Relaxed structures: C10H22MnN4O16P4

Hydrostatic pressure was applied to C10H22MnN4O16P4. The atoms and the lattice relaxed at each pressure.

C10H22MnN4O16P4 (P-1), spin-polarized, relaxed in r2SCAN+rVV10 (our DFT code):
{"group": "P-1", "cell": {"a": 7.183, "b": 8.696, "c": 9.408, "alpha": 105.2, "beta": 108.63, "gamma": 98.16}, "sites": [["C", "2i", 0.0185, 0.8036, 0.729], ["C", "2i", 0.1339, 0.6678, 0.7228], ["C", "2i", 0.2033, 0.5392, 0.9346], ["C", "2i", 0.419, 0.7738, 0.9894], ["C", "2i", 0.4729, 0.7243, 0.1193], ["H", "2i", 0.0295, 0.5481, 0.6522], ["H", "2i", 0.0814, 0.4293, 0.8718], ["H", "2i", 0.1095, 0.044, 0.853], ["H", "2i", 0.1537, 0.9716, 0.4685], ["H", "2i", 0.1766, 0.9626, 0.1126], ["H", "2i", 0.2414, 0.6914, 0.6667], ["H", "2i", 0.2532, 0.7434, 0.4582], ["H", "2i", 0.3365, 0.506, 0.1544], ["H", "2i", 0.4067, 0.2185, 0.7663], ["H", "2i", 0.4859, 0.8149, 0.499], ["H", "2i", 0.4864, 0.8775, 0.9653], ["Mn", "1h", 0.5, 0.5, 0.5], ["N", "2i", 0.2498, 0.6575, 0.8765], ["N", "2i", 0.3372, 0.5782, 0.0818], ["O", "2i", 0.0315, 0.1886, 0.9917], ["O", "2i", 0.0378, 0.801, 0.4431], ["O", "2i", 0.164, 0.9585, 0.8007], ["O", "2i", 0.2382, 0.085, 0.4867], ["O", "2i", 0.2697, 0.3885, 0.5611], ["O", "2i", 0.2699, 0.0734, 0.1781], ["O", "2i", 0.3116, 0.3763, 0.2523], ["O", "2i", 0.3824, 0.7141, 0.465], ["P", "2i", 0.1194, 0.2239, 0.4839], ["P", "2i", 0.1553, 0.214, 0.1633]]}

C10H22MnN4O16P4 (P-1), spin-polarized, relaxed in rVV10 (our DFT code):
{"group": "P-1", "cell": {"a": 7.241, "b": 8.8, "c": 9.465, "alpha": 105.27, "beta": 108.15, "gamma": 98.5}, "sites": [["C", "2i", 0.0205, 0.8037, 0.7294], ["C", "2i", 0.1367, 0.6697, 0.7241], ["C", "2i", 0.2046, 0.541, 0.9353], ["C", "2i", 0.4197, 0.776, 0.9908], ["C", "2i", 0.4729, 0.7266, 0.12], ["H", "2i", 0.0338, 0.5502, 0.6537], ["H", "2i", 0.0846, 0.4306, 0.8726], ["H", "2i", 0.1104, 0.0447, 0.8525], ["H", "2i", 0.1568, 0.9748, 0.4686], ["H", "2i", 0.1785, 0.9637, 0.114], ["H", "2i", 0.2447, 0.6937, 0.6684], ["H", "2i", 0.255, 0.7437, 0.4582], ["H", "2i", 0.3367, 0.5079, 0.1544], ["H", "2i", 0.4077, 0.2162, 0.766], ["H", "2i", 0.4876, 0.8795, 0.9672], ["H", "2i", 0.4892, 0.8149, 0.4996], ["Mn", "1h", 0.5, 0.5, 0.5], ["N", "2i", 0.2511, 0.6598, 0.8778], ["N", "2i", 0.3377, 0.5802, 0.0823], ["O", "2i", 0.0333, 0.1886, 0.99], ["O", "2i", 0.0396, 0.8004, 0.4405], ["O", "2i", 0.1653, 0.959, 0.8003], ["O", "2i", 0.2402, 0.0888, 0.4885], ["O", "2i", 0.2674, 0.3915, 0.5617], ["O", "2i", 0.2718, 0.0746, 0.1782], ["O", "2i", 0.3126, 0.3774, 0.2517], ["O", "2i", 0.3846, 0.7144, 0.4661], ["P", "2i", 0.1174, 0.2259, 0.4849], ["P", "2i", 0.1556, 0.2146, 0.1624]]}

C10H22MnN4O16P4 (P-1), spin-polarized, relaxed in vdW-DF-C09 (SIESTA):
{"group": "P-1", "cell": {"a": 7.041, "b": 8.696, "c": 9.239, "alpha": 105.81, "beta": 107.14, "gamma": 98.41}, "sites": [["C", "2i", 0.0224, 0.8075, 0.7267], ["C", "2i", 0.1365, 0.6677, 0.716], ["C", "2i", 0.2027, 0.5364, 0.9315], ["C", "2i", 0.4217, 0.777, 0.9856], ["C", "2i", 0.475, 0.7284, 0.1208], ["H", "2i", 0.0247, 0.5454, 0.6425], ["H", "2i", 0.0791, 0.4199, 0.8657], ["H", "2i", 0.1117, 0.0506, 0.8556], ["H", "2i", 0.1518, 0.9628, 0.464], ["H", "2i", 0.173, 0.9554, 0.1072], ["H", "2i", 0.2503, 0.6913, 0.6562], ["H", "2i", 0.2514, 0.7456, 0.4534], ["H", "2i", 0.3363, 0.5035, 0.158], ["H", "2i", 0.4026, 0.2085, 0.7594], ["H", "2i", 0.4925, 0.8826, 0.9575], ["H", "2i", 0.4967, 0.8156, 0.4991], ["Mn", "1h", 0.5, 0.5, 0.5], ["N", "2i", 0.2515, 0.6567, 0.8711], ["N", "2i", 0.3375, 0.5793, 0.0831], ["O", "2i", 0.0291, 0.1847, 0.9846], ["O", "2i", 0.0406, 0.8031, 0.4307], ["O", "2i", 0.1688, 0.9632, 0.7967], ["O", "2i", 0.2455, 0.0839, 0.4894], ["O", "2i", 0.2702, 0.3927, 0.5686], ["O", "2i", 0.2756, 0.0692, 0.1744], ["O", "2i", 0.3144, 0.3774, 0.2507], ["O", "2i", 0.387, 0.7142, 0.4691], ["P", "2i", 0.1208, 0.2226, 0.4883], ["P", "2i", 0.1558, 0.2104, 0.1613]]}

C10H22MnN4O16P4 (P-1), at 2.5 GPa, spin-polarized, relaxed in r2SCAN+rVV10 (our DFT code):
{"group": "P-1", "cell": {"a": 6.995, "b": 8.544, "c": 8.921, "alpha": 104.88, "beta": 106.73, "gamma": 97.91}, "sites": [["C", "2i", 0.0102, 0.8035, 0.716], ["C", "2i", 0.1202, 0.6604, 0.7062], ["C", "2i", 0.2052, 0.5362, 0.9321], ["C", "2i", 0.4111, 0.7748, 0.9732], ["C", "2i", 0.4729, 0.7293, 0.1113], ["H", "2i", 0.0097, 0.5419, 0.6429], ["H", "2i", 0.0878, 0.4224, 0.8738], ["H", "2i", 0.1103, 0.0463, 0.8394], ["H", "2i", 0.1637, 0.9677, 0.4672], ["H", "2i", 0.1748, 0.9502, 0.1097], ["H", "2i", 0.2234, 0.6753, 0.6373], ["H", "2i", 0.238, 0.7404, 0.4337], ["H", "2i", 0.3497, 0.5086, 0.1601], ["H", "2i", 0.4058, 0.2079, 0.7738], ["H", "2i", 0.4708, 0.8785, 0.9401], ["H", "2i", 0.4753, 0.8137, 0.4821], ["Mn", "1h", 0.5, 0.5, 0.5], ["N", "2i", 0.2431, 0.6539, 0.8644], ["N", "2i", 0.3432, 0.5809, 0.0822], ["O", "2i", 0.0251, 0.8016, 0.4138], ["O", "2i", 0.0382, 0.1889, 0.988], ["O", "2i", 0.161, 0.9558, 0.7818], ["O", "2i", 0.2561, 0.084, 0.5008], ["O", "2i", 0.2735, 0.06, 0.1739], ["O", "2i", 0.2792, 0.3901, 0.58], ["O", "2i", 0.3246, 0.3668, 0.2522], ["O", "2i", 0.3726, 0.7117, 0.451], ["P", "2i", 0.1318, 0.2238, 0.5024], ["P", "2i", 0.1629, 0.2072, 0.1634]]}

C10H22MnN4O16P4 (P-1), at 2.5 GPa, spin-polarized, relaxed in rVV10 (our DFT code):
{"group": "P-1", "cell": {"a": 7.061, "b": 8.641, "c": 8.958, "alpha": 104.92, "beta": 106.19, "gamma": 98.28}, "sites": [["C", "2i", 0.0113, 0.8033, 0.7156], ["C", "2i", 0.1212, 0.6615, 0.7065], ["C", "2i", 0.2057, 0.5378, 0.9327], ["C", "2i", 0.4099, 0.777, 0.9733], ["C", "2i", 0.4719, 0.7319, 0.1112], ["H", "2i", 0.0117, 0.5432, 0.6439], ["H", "2i", 0.0903, 0.4235, 0.8749], ["H", "2i", 0.1111, 0.0467, 0.8383], ["H", "2i", 0.1667, 0.9702, 0.467], ["H", "2i", 0.1765, 0.9511, 0.1111], ["H", "2i", 0.2246, 0.6763, 0.6375], ["H", "2i", 0.2397, 0.7409, 0.433], ["H", "2i", 0.3501, 0.5108, 0.1603], ["H", "2i", 0.408, 0.2049, 0.7743], ["H", "2i", 0.4693, 0.8803, 0.9399], ["H", "2i", 0.4782, 0.8145, 0.4838], ["Mn", "1h", 0.5, 0.5, 0.5], ["N", "2i", 0.2428, 0.6558, 0.8649], ["N", "2i", 0.3433, 0.5831, 0.0825], ["O", "2i", 0.0261, 0.8005, 0.4096], ["O", "2i", 0.0403, 0.1892, 0.9863], ["O", "2i", 0.1619, 0.9557, 0.7807], ["O", "2i", 0.2575, 0.0869, 0.5028], ["O", "2i", 0.2753, 0.0609, 0.1741], ["O", "2i", 0.2781, 0.3926, 0.5815], ["O", "2i", 0.3258, 0.368, 0.2516], ["O", "2i", 0.3744, 0.7127, 0.4531], ["P", "2i", 0.1303, 0.2257, 0.5044], ["P", "2i", 0.1634, 0.2079, 0.1627]]}

C10H22MnN4O16P4 (P-1), at 5 GPa, spin-polarized, relaxed in r2SCAN+rVV10 (our DFT code):
{"group": "P-1", "cell": {"a": 6.839, "b": 8.441, "c": 8.66, "alpha": 104.41, "beta": 105.64, "gamma": 97.8}, "sites": [["C", "2i", 0.0058, 0.8042, 0.7093], ["C", "2i", 0.1119, 0.6561, 0.6984], ["C", "2i", 0.2056, 0.5329, 0.9313], ["C", "2i", 0.4055, 0.7754, 0.9658], ["C", "2i", 0.4719, 0.7309, 0.1078], ["H", "2i", 0.0033, 0.461, 0.3597], ["H", "2i", 0.0909, 0.4165, 0.8754], ["H", "2i", 0.1129, 0.0478, 0.8313], ["H", "2i", 0.1718, 0.941, 0.1077], ["H", "2i", 0.1741, 0.9665, 0.4665], ["H", "2i", 0.2138, 0.6656, 0.6226], ["H", "2i", 0.2262, 0.737, 0.4179], ["H", "2i", 0.3576, 0.507, 0.1633], ["H", "2i", 0.4071, 0.203, 0.7769], ["H", "2i", 0.46, 0.8807, 0.929], ["H", "2i", 0.4672, 0.811, 0.472], ["Mn", "1h", 0.5, 0.5, 0.5], ["N", "2i", 0.2384, 0.6516, 0.859], ["N", "2i", 0.3459, 0.5802, 0.0828], ["O", "2i", 0.0197, 0.8072, 0.3989], ["O", "2i", 0.0449, 0.1899, 0.9867], ["O", "2i", 0.1625, 0.9538, 0.7729], ["O", "2i", 0.2701, 0.0833, 0.5076], ["O", "2i", 0.2756, 0.0493, 0.1717], ["O", "2i", 0.2822, 0.3903, 0.5896], ["O", "2i", 0.3369, 0.3587, 0.2527], ["O", "2i", 0.3638, 0.7079, 0.4413], ["P", "2i", 0.1381, 0.2218, 0.5117], ["P", "2i", 0.1693, 0.2019, 0.1637]]}

C10H22MnN4O16P4 (P-1), at 5 GPa, spin-polarized, relaxed in rVV10 (our DFT code):
{"group": "P-1", "cell": {"a": 6.912, "b": 8.528, "c": 8.693, "alpha": 104.6, "beta": 105.19, "gamma": 98.04}, "sites": [["C", "2i", 0.0068, 0.8033, 0.7088], ["C", "2i", 0.1123, 0.656, 0.6986], ["C", "2i", 0.2064, 0.5349, 0.933], ["C", "2i", 0.4043, 0.7774, 0.9655], ["C", "2i", 0.4712, 0.7346, 0.108], ["H", "2i", 0.0021, 0.4609, 0.3585], ["H", "2i", 0.0939, 0.418, 0.8781], ["H", "2i", 0.1136, 0.0477, 0.8305], ["H", "2i", 0.1747, 0.9424, 0.1097], ["H", "2i", 0.1753, 0.9679, 0.4652], ["H", "2i", 0.2138, 0.6647, 0.6222], ["H", "2i", 0.229, 0.7383, 0.4185], ["H", "2i", 0.3587, 0.5114, 0.1651], ["H", "2i", 0.409, 0.198, 0.7769], ["H", "2i", 0.4582, 0.8818, 0.9278], ["H", "2i", 0.4708, 0.8136, 0.4768], ["Mn", "1h", 0.5, 0.5, 0.5], ["N", "2i", 0.2381, 0.653, 0.8597], ["N", "2i", 0.3467, 0.5838, 0.0843], ["O", "2i", 0.0199, 0.8047, 0.3943], ["O", "2i", 0.0459, 0.1895, 0.9844], ["O", "2i", 0.163, 0.9531, 0.7718], ["O", "2i", 0.2697, 0.0848, 0.5084], ["O", "2i", 0.278, 0.0511, 0.1723], ["O", "2i", 0.2828, 0.3922, 0.5918], ["O", "2i", 0.3364, 0.361, 0.2517], ["O", "2i", 0.3667, 0.7105, 0.4459], ["P", "2i", 0.1369, 0.2237, 0.5137], ["P", "2i", 0.1692, 0.203, 0.1628]]}

C10H22MnN4O16P4 (P-1), at 7.5 GPa, spin-polarized, relaxed in r2SCAN+rVV10 (our DFT code):
{"group": "P-1", "cell": {"a": 6.556, "b": 8.411, "c": 8.563, "alpha": 102.92, "beta": 104.95, "gamma": 98.25}, "sites": [["C", "2i", 0.0086, 0.8105, 0.7068], ["C", "2i", 0.1127, 0.6595, 0.6959], ["C", "2i", 0.1984, 0.5231, 0.9238], ["C", "2i", 0.4023, 0.7709, 0.9682], ["C", "2i", 0.4647, 0.7185, 0.1076], ["H", "2i", 0.0091, 0.4548, 0.3643], ["H", "2i", 0.0826, 0.4067, 0.8642], ["H", "2i", 0.1242, 0.0512, 0.8227], ["H", "2i", 0.1629, 0.9301, 0.1049], ["H", "2i", 0.2008, 0.7247, 0.3948], ["H", "2i", 0.2041, 0.9726, 0.4719], ["H", "2i", 0.2235, 0.6704, 0.6218], ["H", "2i", 0.3502, 0.4877, 0.1561], ["H", "2i", 0.4156, 0.2185, 0.7756], ["H", "2i", 0.4489, 0.7893, 0.4436], ["H", "2i", 0.4587, 0.8815, 0.9365], ["Mn", "1h", 0.5, 0.5, 0.5], ["N", "2i", 0.235, 0.6484, 0.8566], ["N", "2i", 0.3367, 0.5647, 0.0769], ["O", "2i", 0.021, 0.8266, 0.3938], ["O", "2i", 0.0576, 0.1929, 0.9916], ["O", "2i", 0.1769, 0.9552, 0.7724], ["O", "2i", 0.272, 0.3884, 0.5899], ["O", "2i", 0.2754, 0.0342, 0.1733], ["O", "2i", 0.2969, 0.0906, 0.5158], ["O", "2i", 0.339, 0.6871, 0.4127], ["O", "2i", 0.36, 0.3431, 0.2586], ["P", "2i", 0.1393, 0.2149, 0.5144], ["P", "2i", 0.1786, 0.1932, 0.1674]]}

C10H22MnN4O16P4 (P-1), at 7.5 GPa, spin-polarized, relaxed in rVV10 (our DFT code):
{"group": "P-1", "cell": {"a": 6.698, "b": 8.501, "c": 8.526, "alpha": 103.71, "beta": 104.02, "gamma": 98.56}, "sites": [["C", "2i", 0.0063, 0.8066, 0.7052], ["C", "2i", 0.1067, 0.6556, 0.695], ["C", "2i", 0.1999, 0.5267, 0.928], ["C", "2i", 0.397, 0.7745, 0.9652], ["C", "2i", 0.4645, 0.7266, 0.1066], ["H", "2i", 0.0145, 0.4587, 0.3608], ["H", "2i", 0.0883, 0.4085, 0.8712], ["H", "2i", 0.1233, 0.0487, 0.8249], ["H", "2i", 0.1691, 0.9331, 0.1085], ["H", "2i", 0.1939, 0.9713, 0.466], ["H", "2i", 0.2127, 0.6618, 0.6164], ["H", "2i", 0.2128, 0.7302, 0.4004], ["H", "2i", 0.3568, 0.4968, 0.1601], ["H", "2i", 0.4163, 0.2071, 0.7775], ["H", "2i", 0.4492, 0.8832, 0.9298], ["H", "2i", 0.4599, 0.8008, 0.4615], ["Mn", "1h", 0.5, 0.5, 0.5], ["N", "2i", 0.2306, 0.6499, 0.8572], ["N", "2i", 0.3407, 0.5727, 0.0802], ["O", "2i", 0.0206, 0.8178, 0.3859], ["O", "2i", 0.0578, 0.1897, 0.9858], ["O", "2i", 0.1722, 0.9521, 0.7679], ["O", "2i", 0.2773, 0.3914, 0.596], ["O", "2i", 0.2795, 0.0388, 0.1724], ["O", "2i", 0.2873, 0.0891, 0.5142], ["O", "2i", 0.3514, 0.6977, 0.4285], ["O", "2i", 0.3553, 0.3487, 0.2543], ["P", "2i", 0.1386, 0.2193, 0.5185], ["P", "2i", 0.1781, 0.1955, 0.1646]]}

C10H22MnN4O16P4 (P-1), at 7.5 GPa, spin-polarized, relaxed in vdW-DF-C09 (SIESTA):
{"group": "P-1", "cell": {"a": 6.382, "b": 8.454, "c": 8.514, "alpha": 102.99, "beta": 99.5, "gamma": 103.05}, "sites": [["C", "2i", 0.0157, 0.7074, 0.8144], ["C", "2i", 0.1092, 0.6959, 0.6583], ["C", "2i", 0.1934, 0.9233, 0.5156], ["C", "2i", 0.3959, 0.9717, 0.7716], ["C", "2i", 0.4619, 0.1125, 0.7164], ["H", "2i", 0.0261, 0.3656, 0.4552], ["H", "2i", 0.078, 0.8597, 0.3928], ["H", "2i", 0.1416, 0.8354, 0.0521], ["H", "2i", 0.1573, 0.1037, 0.9243], ["H", "2i", 0.1968, 0.3883, 0.7232], ["H", "2i", 0.2019, 0.4605, 0.9714], ["H", "2i", 0.2291, 0.6177, 0.6659], ["H", "2i", 0.3527, 0.1578, 0.4767], ["H", "2i", 0.4162, 0.7662, 0.2158], ["H", "2i", 0.4504, 0.9389, 0.8872], ["H", "2i", 0.4564, 0.4511, 0.7841], ["Mn", "1h", 0.5, 0.5, 0.5], ["N", "2i", 0.227, 0.8583, 0.6463], ["N", "2i", 0.3348, 0.0789, 0.5583], ["O", "2i", 0.031, 0.3848, 0.8341], ["O", "2i", 0.0675, 0.9858, 0.1849], ["O", "2i", 0.192, 0.7708, 0.9569], ["O", "2i", 0.2645, 0.5952, 0.3905], ["O", "2i", 0.283, 0.1746, 0.028], ["O", "2i", 0.3033, 0.5142, 0.0947], ["O", "2i", 0.3362, 0.4147, 0.6804], ["O", "2i", 0.3719, 0.259, 0.3397], ["P", "2i", 0.1349, 0.5156, 0.2129], ["P", "2i", 0.1847, 0.167, 0.1863]]}
